Relaxed structures: BaSb2

The crystal structure of BaSb2 was changed from P21/m to C2/m, pyrite or Cmmm. The composition was held, and the atoms and the lattice relaxed within each structure's symmetry.

BaSb2 (P21/m), unstable to distortion according to a learned potential, relaxed in PBE (GPAW):
{"group": "P2_1/m", "cell": {"a": 5.236, "b": 4.448, "c": 9.487, "beta": 101.33}, "sites": [["Ba", "2e", 0.4164, 0.75, 0.2865], ["Sb", "2e", 0.0437, 0.75, 0.6042], ["Sb", "2e", 0.1687, 0.25, 0.9773]]}

BaSb2 (C2/m), relaxed in PBE (GPAW):
{"group": "C2/m", "cell": {"a": 8.932, "b": 5.145, "c": 4.844, "beta": 90.24}, "sites": [["Ba", "2a", 0, 0, 0], ["Sb", "4i", 0.1661, 0.5, 0.5457]]}

BaSb2 (Cmmm), unstable to distortion according to a learned potential, relaxed in PBE (GPAW):
{"group": "Cmmm", "cell": {"a": 5.006, "b": 9.31, "c": 4.774}, "sites": [["Ba", "2b", 0, 0.5, 0], ["Sb", "4j", 0, 0.1574, 0.5]]}
